Relaxed structures: Hf2ZrS2Se4

In Hf2ZrS2Se4, a fraction x of the Se atoms was replaced by Te. Every composition used one cell of 9 atoms with 4 of these sites, and the atoms and the lattice relaxed.

Hf2ZrS2TeSe3 (Cm), relaxed in rVV10:
{"group": "Cm", "cell": {"a": 14.254, "b": 3.799, "c": 9.071, "beta": 106.19}, "sites": [["Hf", "2a", 0.1675, 0.5, 0.3391], ["Hf", "2a", 0.3343, 0, 0.6524], ["S", "2a", 0.1479, 0, 0.5177], ["S", "2a", 0.3539, 0.5, 0.4761], ["Se", "2a", 0.027, 0.5, 0.7985], ["Se", "2a", 0.1983, 0, 0.1425], ["Se", "2a", 0.4746, 0, 0.2015], ["Te", "2a", 0.2924, 0.5, 0.8707], ["Zr", "2a", 0.004, 0, 0.0015]]}

Hf2ZrS2Te2Se2 (C2/m), relaxed in r2SCAN+D3(BJ):
{"group": "C2/m", "cell": {"a": 14.549, "b": 3.754, "c": 9.049, "beta": 106.65}, "sites": [["Hf", "4i", 0.1722, 0.5, 0.3412], ["S", "4i", 0.1516, 0, 0.5206], ["Se", "4i", 0.1913, 0, 0.1419], ["Te", "4i", 0.0352, 0.5, 0.7804], ["Zr", "2a", 0, 0, 0]]}

Hf2ZrS2Te2Se2 (C2/m), relaxed in rVV10:
{"group": "C2/m", "cell": {"a": 14.583, "b": 3.772, "c": 9.115, "beta": 106.18}, "sites": [["Hf", "4i", 0.1725, 0.5, 0.3409], ["S", "4i", 0.1503, 0, 0.5214], ["Se", "4i", 0.193, 0, 0.1394], ["Te", "4i", 0.0372, 0.5, 0.7785], ["Zr", "2a", 0, 0, 0]]}

Hf2ZrS2Te3Se (Cm), relaxed in r2SCAN+D3(BJ):
{"group": "Cm", "cell": {"a": 14.858, "b": 3.807, "c": 9.076, "beta": 106.65}, "sites": [["Hf", "2a", 0.1723, 0.5, 0.3406], ["Hf", "2a", 0.3285, 0, 0.6505], ["S", "2a", 0.1545, 0, 0.5176], ["S", "2a", 0.3463, 0.5, 0.4762], ["Se", "2a", 0.1908, 0, 0.1424], ["Te", "2a", 0.0311, 0.5, 0.7784], ["Te", "2a", 0.3009, 0.5, 0.872], ["Te", "2a", 0.4704, 0, 0.2203], ["Zr", "2a", 0.0052, 0, 0.0021]]}

Hf2ZrS2Te3Se (Cm), relaxed in rVV10:
{"group": "Cm", "cell": {"a": 14.891, "b": 3.83, "c": 9.133, "beta": 106.16}, "sites": [["Hf", "2a", 0.172, 0.5, 0.3409], ["Hf", "2a", 0.3285, 0, 0.65], ["S", "2a", 0.1531, 0, 0.5191], ["S", "2a", 0.3475, 0.5, 0.4747], ["Se", "2a", 0.1923, 0, 0.1406], ["Te", "2a", 0.0329, 0.5, 0.7764], ["Te", "2a", 0.2998, 0.5, 0.8741], ["Te", "2a", 0.4682, 0, 0.2221], ["Zr", "2a", 0.0057, 0, 0.0022]]}

Hf2ZrS2Te4 (C2/m), relaxed in rVV10:
{"group": "C2/m", "cell": {"a": 15.069, "b": 3.886, "c": 9.318, "beta": 106.92}, "sites": [["Hf", "4i", 0.1708, 0.5, 0.35], ["S", "4i", 0.1535, 0, 0.5187], ["Te", "4i", 0.0304, 0.5, 0.7819], ["Te", "4i", 0.2016, 0, 0.1339], ["Zr", "2a", 0, 0, 0]]}
